Computed properties of Cd3Mg2Se2Te3 (R3m)

Cd3Mg2Se2Te3 was built from Cd3Zn2Se2Te3 (R3m; itself made from CdTe by substitution) by replacing Zn by Mg.

Method
Structure relaxed by r2SCAN in our DFT code. Also run on that structure: the hybrid HSE06 (VASP). Relaxed separately: PBEsol (our DFT code) and the machine-learned potential MACE-MPA-0+D3(BJ).

Computing times, on virtual CPUs of a shared AMD EPYC server
Method | k-points | One run
r2SCAN (our DFT code) | 7×7×7 | 4 min on 1 CPU
PBEsol (our DFT code) | 7×7×7 | 2.3 min on 1 CPU
r2SCAN+D3(BJ) (our DFT code) | 7×7×7 | 2.1 min on 1 CPU
HSE06 (VASP) | 4×4×4 | not given
HISS (our DFT code) | 4×4×4 | 2.7 min on 4 CPUs
MACE-MPA-0+D3(BJ) | n/a | under 1 s on 1 CPU
One run is the wall time to compute the 10-atom cell from scratch, at fixed geometry with those k-points, plus any analysis of its bands, orbitals and charges, which differs between methods. Semilocal runs correct the energies, forces and stresses of HSE06 (VASP) and HISS (our DFT code) for a coarse k-mesh, and a single run's time leaves them out.

Spin-orbit coupling is left out of the properties listed below, though the crystal holds Te. The HSE06 k-mesh is coarse, which can put its gap about 0.1 eV off.

Structure
data_Cd3Mg2Se2Te3
_symmetry_space_group_name_H-M 'R3m'
_symmetry_Int_Tables_number 160
_cell_length_a 4.491
_cell_length_b 4.491
_cell_length_c 54.816
_cell_angle_alpha 90
_cell_angle_beta 90
_cell_angle_gamma 120
loop_
_atom_site_label
_atom_site_fract_x
_atom_site_fract_y
_atom_site_fract_z
Mg1 0 0 0.9983
Mg2 0 0 0.8048
Se1 0 0 0.8517
Se2 0 0 0.2478
Cd1 0 0 0.4022
Cd2 0 0 0.1994
Cd3 0 0 0.5955
Te1 0 0 0.0493
Te2 0 0 0.4537
Te3 0 0 0.6473

Properties
Band gap (eV): r2SCAN gives 1.00, HSE06 gives 1.37, PBEsol gives 0.51
Formation energy (eV/atom): r2SCAN gives −0.839, PBEsol gives −0.629, MACE-MPA-0+D3(BJ) gives −0.626
Volume per atom (Å³): r2SCAN gives 31.92, PBEsol gives 31.23, MACE-MPA-0+D3(BJ) gives 31.80
Bulk modulus (GPa): PBEsol gives 42, MACE-MPA-0+D3(BJ) gives 42
Harmonic-mean electron mass (m_e): r2SCAN gives 0.144
Harmonic-mean hole mass (m_e): r2SCAN gives 0.37

In r2SCAN the gap is direct; the valence edge is mainly Te p.

Stability
At 0 K, r2SCAN finds no imaginary vibration at the zone centre.